Relaxed structures: NbWS2Se2

In NbWS2Se2, one W atom in 4 was replaced by Mo or Bi. All runs used one cell of 24 atoms, in which the atoms and the lattice relaxed.

Mo substituting for W in NbWS2Se2 (P-6m2), 1 in 4, relaxed in PBE+D3(BJ) (VASP):
{"group": "P-6m2", "cell": {"a": 6.551, "c": 12.389}, "sites": [["Mo", "1b", 0, 0, 0.5], ["Nb", "1c", "1/3", "2/3", 0], ["Nb", "3j", 0.3333, 0.1666, 0], ["S", "2h", "1/3", "2/3", 0.3766], ["S", "6n", 0.334, 0.167, 0.3764], ["Se", "2g", 0, 0, 0.1403], ["Se", "6n", 0.5, 0.0001, 0.1402], ["W", "3k", 0.5007, 0.0013, 0.5]]}

Bi substituting for W in NbWS2Se2 (P-6m2), 1 in 4, relaxed in PBE+D3(BJ) (VASP):
{"group": "P-6m2", "cell": {"a": 6.784, "c": 12.212}, "sites": [["Bi", "1b", 0, 0, 0.5], ["Nb", "1c", "1/3", "2/3", 0], ["Nb", "3j", 0.335, 0.1675, 0], ["S", "2h", "1/3", "2/3", 0.3798], ["S", "6n", 0.368, 0.184, 0.3709], ["Se", "2g", 0, 0, 0.1385], ["Se", "6n", 0.0008, 0.5004, 0.1387], ["W", "3k", 0.5049, 0.0099, 0.5]]}
